Relaxed structures: FeSbAs

Films of FeSbAs with (100) faces were cut to different thicknesses. Each has the bulk's composition, and bare surfaces. Indices refer to the conventional cell of the ordered crystal (Pmn21). The in-plane lattice was held at the bulk's, and all atoms relaxed.

FeSbAs (Pmn21), relaxed in PBEsol (VASP):
{"group": "Pmn2_1", "cell": {"a": 3.004, "b": 5.493, "c": 6.18}, "sites": [["As", "2a", 0, 0.5578, 0.6463], ["Fe", "2a", 0, 0.7267, 0.9944], ["Sb", "2a", 0, 0.9297, 0.3592]]}

FeSbAs (Pmn21), relaxed in PBE (CP2K):
{"group": "Pmn2_1", "cell": {"a": 3.079, "b": 5.583, "c": 6.304}, "sites": [["As", "2a", 0, 0.5578, 0.6454], ["Fe", "2a", 0, 0.7248, 0.9942], ["Sb", "2a", 0, 0.9285, 0.3604]]}

The (100) surface of FeSbAs (Pmn21), 4.5 Å film, relaxed in PBEsol (VASP) (doubtful):
9
Lattice="5.4928 0 0 0 6.1803 0 0 0 16.0037" pbc="T T F"
Sb 0.373 4.052 6.481
As 2.357 2.166 6.662
Fe 1.54 0.056 7.026
Sb 4.938 0.905 8.002
Fe 4.056 3.086 8.002
As 3.261 5.092 8.002
Fe 1.54 0.056 8.977
As 2.357 2.166 9.342
Sb 0.373 4.052 9.523

The (100) surface of FeSbAs (Pmn21), 4.5 Å film, relaxed in PBE (CP2K) (doubtful):
9
Lattice="5.5838 0 0 0 6.3035 0 0 0 16.0037" pbc="T T F"
Sb 0.384 4.128 6.439
As 2.397 2.213 6.633
Fe 1.573 0.066 7.009
Sb 5.01 0.907 8.002
Fe 4.114 3.148 8.002
As 3.309 5.194 8.002
Fe 1.573 0.066 8.994
As 2.397 2.213 9.371
Sb 0.384 4.128 9.565

The (100) surface of FeSbAs (Pmn21), 6.0 Å film, relaxed in PBEsol (VASP) (doubtful):
12
Lattice="5.4928 0 0 0 6.1803 0 0 0 17.5055" pbc="T T F"
Sb 0.319 4.062 6.496
Fe 1.509 0.048 6.702
As 2.401 2.083 6.676
Sb 5.097 0.879 7.93
Fe 3.979 3.128 7.983
As 3.075 5.251 7.964
Fe 1.514 0.037 9.523
As 2.418 2.161 9.542
Sb 0.396 3.969 9.575
Fe 3.984 3.138 10.804
As 3.091 5.174 10.83
Sb 5.173 0.972 11.01

The (100) surface of FeSbAs (Pmn21), 6.0 Å film, relaxed in PBE (CP2K) (doubtful):
12
Lattice="5.5838 0 0 0 6.3035 0 0 0 17.5055" pbc="T T F"
Sb 0.338 4.126 6.418
As 2.414 2.147 6.626
Fe 1.542 0.057 6.683
Sb 5.167 0.887 7.928
Fe 4.033 3.191 7.956
As 3.122 5.351 7.955
Fe 1.551 0.039 9.55
As 2.462 2.2 9.551
Sb 0.417 4.039 9.577
Fe 4.042 3.208 10.822
As 3.17 5.299 10.88
Sb 5.246 0.974 11.087

The (100) surface of FeSbAs (Pmn21), 7.5 Å film, relaxed in PBEsol (VASP) (doubtful):
15
Lattice="5.4928 0 0 0 6.1803 0 0 0 19.0074" pbc="T T F"
Sb 0.344 4.047 6.438
Fe 1.528 0.041 6.69
As 2.393 2.102 6.665
Sb 5.119 0.873 7.943
Fe 4.004 3.127 8.017
As 3.072 5.246 8
Fe 1.54 0.039 9.504
As 2.423 2.19 9.504
Sb 0.393 3.981 9.504
Fe 4.004 3.127 10.991
As 3.072 5.246 11.007
Sb 5.119 0.873 11.064
Fe 1.528 0.041 12.317
As 2.393 2.102 12.342
Sb 0.344 4.047 12.569

The (100) surface of FeSbAs (Pmn21), 7.5 Å film, relaxed in PBE (CP2K) (doubtful):
15
Lattice="5.5838 0 0 0 6.3035 0 0 0 19.0074" pbc="T T F"
Sb 0.366 4.117 6.339
Fe 1.567 0.051 6.648
As 2.412 2.168 6.6
Sb 5.193 0.881 7.909
Fe 4.059 3.189 7.982
As 3.12 5.346 7.968
Fe 1.58 0.037 9.504
As 2.469 2.23 9.504
Sb 0.406 4.049 9.504
Fe 4.059 3.189 11.026
As 3.12 5.346 11.04
Sb 5.193 0.881 11.098
Fe 1.567 0.051 12.359
As 2.412 2.168 12.408
Sb 0.366 4.117 12.668
